Relaxed structures: Rb4GaVF12

One point defect at a time was put into Rb4GaVF12: F vacancy (1-fold site); V interstitial; Cu interstitial. The perfect cell has 36 atoms. Its lattice was held, and the atoms relaxed.

A neutral F vacancy (1-fold site) in Rb4GaVF12 (P-3m1), 36-atom cell, spin-polarized, relaxed in PBEsol:
35
Lattice="0 5.1211 2.9566 0 -5.1211 2.9566 20.371 0 0" pbc="T T T"
F 5.463 -1.164 1.214
F 4.088 0.849 1.242
F 1.107 -0.857 1.345
F 16.246 -0.772 1.28
F 14.297 0.829 1.279
F 11.335 -0.673 1.36
F 19.273 0.696 1.367
F 9.163 0.908 1.363
V 15.276 -5.092 2.957
V 5.168 -4.976 2.957
Ga 10.266 -4.998 2.957
F 6.521 -3.931 2.957
F 16.384 -3.689 2.957
F 1.065 -3.615 2.957
F 11.346 -3.431 2.957
Rb 19.297 -1.784 2.957
Rb 3.014 -1.738 2.957
Rb 9.302 -1.588 2.957
Rb 13.379 -1.605 2.957
Rb 0.987 1.616 2.957
Rb 17.282 1.652 2.957
Rb 11.372 1.827 2.957
Rb 7.25 1.866 2.957
F 19.286 3.469 2.957
F 9.131 3.695 2.957
F 14.163 3.746 2.957
Ga 20.358 5.048 2.957
F 19.273 0.696 4.546
F 1.107 -0.857 4.569
F 16.246 -0.772 4.633
F 11.335 -0.673 4.553
F 14.297 0.829 4.634
F 9.163 0.908 4.551
F 5.463 -1.164 4.7
F 4.088 0.849 4.671

A neutral V interstitial in Rb4GaVF12 (P-3m1), 36-atom cell, spin-polarized, relaxed in PBEsol:
37
Lattice="0 5.1211 2.9566 0 -5.1211 2.9566 20.371 0 0" pbc="T T T"
F 16.6 0.02 1.301
F 9.627 1.508 1.349
F 14.531 1.457 1.341
F 3.159 -1.834 1.448
F 1.054 -0.081 1.427
F 11.797 -0.064 1.366
F 19.274 1.541 1.378
F 5.329 1.693 1.646
Rb 3.491 -4.379 2.957
Ga 10.738 -4.396 2.957
V 15.505 -4.376 2.957
Ga 20.17 -4.377 2.957
F 11.806 -2.823 2.957
F 16.525 -2.808 2.957
F 1.056 -2.73 2.957
V 2.146 -0.964 2.957
Rb 9.783 -0.983 2.957
Rb 13.794 -0.986 2.957
Rb 18.601 -0.97 2.957
F 3.158 0.779 2.957
Rb 7.796 2.432 2.957
Rb 11.863 2.436 2.957
Rb 0.833 2.45 2.957
V 4.346 2.451 2.957
Rb 16.772 2.466 2.957
F 5.332 3.962 2.957
F 9.622 4.29 2.957
F 14.553 4.307 2.957
F 19.273 4.272 2.957
F 5.329 1.693 4.267
F 3.159 -1.834 4.465
F 1.054 -0.081 4.486
F 11.797 -0.064 4.547
F 19.274 1.541 4.535
F 16.6 0.02 4.612
F 9.627 1.508 4.564
F 14.531 1.457 4.572
